Crystal record: Mn6AlGaC2 (P4/mmm)

Mn6AlGaC2 was built from Mn6InGaC2 (P4/mmm; itself made from Mn3GaC by substitution) by replacing In by Al.

How was it computed?
VASP relaxed the cell in PBE, with PBE PAW potentials (C, Al, Mn_pv, Ga_d), a 520 eV cutoff, Gaussian smearing of 0.1 eV. That geometry also served for r2SCAN (VASP). A copy was also relaxed with the machine-learned potential SevenNet-0.

Computing times, on virtual CPUs of a shared server
Method | k-points | One run
PBE (VASP) | 8×8×4 | 2.3 min on 8 CPUs
r2SCAN (VASP) | 8×8×4 | 4.8 min on 8 CPUs
SevenNet-0 | n/a | under 1 s on 1 CPU
One run is the wall time to compute the 10-atom cell from scratch, at fixed geometry with those k-points, plus any analysis of its bands, orbitals and charges, which differs between methods.

The density of states is a broadened average over interpolated bands, and can be 20% or more from the value at the Fermi level itself. The formation energy's elemental references include diamond-cubic C and antiferromagnetic fcc Mn. The spins were started parallel, and another order may lie lower.

Where are the atoms?
data_Mn6AlGaC2
_symmetry_space_group_name_H-M 'P4/mmm'
_symmetry_Int_Tables_number 123
_cell_length_a 3.802
_cell_length_b 3.802
_cell_length_c 7.624
_cell_angle_alpha 90
_cell_angle_beta 90
_cell_angle_gamma 90
loop_
_atom_site_label
_atom_site_fract_x
_atom_site_fract_y
_atom_site_fract_z
C1 0.5 0.5 0.248
Mn1 0.5 0.5 0
Mn2 0 0.5 0.2484
Mn3 0.5 0.5 0.5
Ga1 0 0 0.5
Al1 0 0 0

What is known of its stability?
At 0 K, SevenNet-0 finds it unstable, with imaginary vibration at the zone centre (down to 74i cm⁻¹).

What does the calculation predict?
Property | Method and value
Formation energy (eV/atom) | PBE gives −0.202, SevenNet-0 gives −0.200
Spin moment per atom (μB) | PBE gives 0.81, r2SCAN gives 1.63
Volume per atom (Å³) | PBE gives 11.02, SevenNet-0 gives 11.09
Bulk modulus (GPa) | SevenNet-0 gives 147
Density of states at E_F (states/eV per atom) | PBE gives 0.77, r2SCAN gives 0.65

It has no band gap in PBE, and the states at the Fermi level are mainly Mn d.